Relaxed structures: Mo3Al

In Mo3Al, one Al atom in 8 was replaced by Ti or Cr. All runs used one cell of 32 atoms, in which the atoms and the lattice relaxed.

Ti substituting for Al in Mo3Al (Pm-3n), 1 in 8, relaxed in r2SCAN:
{"group": "Im-3", "cell": {"a": 9.912}, "sites": [["Al", "6b", 0, 0, 0.5], ["Al", "8c", 0.25, 0.25, 0.25], ["Mo", "24g", 0, 0.1248, 0.2515], ["Mo", "24g", 0, 0.3747, 0.2486], ["Ti", "2a", 0, 0, 0]]}

Ti substituting for Al in Mo3Al (Pm-3n), 1 in 8, relaxed in PBEsol:
{"group": "Im-3", "cell": {"a": 9.857}, "sites": [["Al", "6b", 0, 0, 0.5], ["Al", "8c", 0.25, 0.25, 0.25], ["Mo", "24g", 0, 0.1248, 0.2511], ["Mo", "24g", 0, 0.3748, 0.2487], ["Ti", "2a", 0, 0, 0]]}

Ti substituting for Al in Mo3Al (Pm-3n), 1 in 8, relaxed in r2SCAN+rVV10:
{"group": "Im-3", "cell": {"a": 9.89}, "sites": [["Al", "6b", 0, 0, 0.5], ["Al", "8c", 0.25, 0.25, 0.25], ["Mo", "24g", 0, 0.1248, 0.2515], ["Mo", "24g", 0, 0.3747, 0.2486], ["Ti", "2a", 0, 0, 0]]}

Cr substituting for Al in Mo3Al (Pm-3n), 1 in 8, spin-polarized, relaxed in r2SCAN:
{"group": "Im-3", "cell": {"a": 9.893}, "sites": [["Al", "6b", 0, 0, 0.5], ["Al", "8c", 0.25, 0.25, 0.25], ["Cr", "2a", 0, 0, 0], ["Mo", "24g", 0, 0.1247, 0.2494], ["Mo", "24g", 0, 0.3746, 0.249]]}

Cr substituting for Al in Mo3Al (Pm-3n), 1 in 8, spin-polarized, relaxed in PBEsol:
{"group": "Im-3", "cell": {"a": 9.833}, "sites": [["Al", "6b", 0, 0, 0.5], ["Al", "8c", 0.25, 0.25, 0.25], ["Cr", "2a", 0, 0, 0], ["Mo", "24g", 0, 0.1244, 0.2477], ["Mo", "24g", 0, 0.3746, 0.2485]]}

Cr substituting for Al in Mo3Al (Pm-3n), 1 in 8, spin-polarized, relaxed in r2SCAN+rVV10:
{"group": "Im-3", "cell": {"a": 9.872}, "sites": [["Al", "6b", 0, 0, 0.5], ["Al", "8c", 0.25, 0.25, 0.25], ["Cr", "2a", 0, 0, 0], ["Mo", "24g", 0, 0.1247, 0.2493], ["Mo", "24g", 0, 0.3746, 0.249]]}
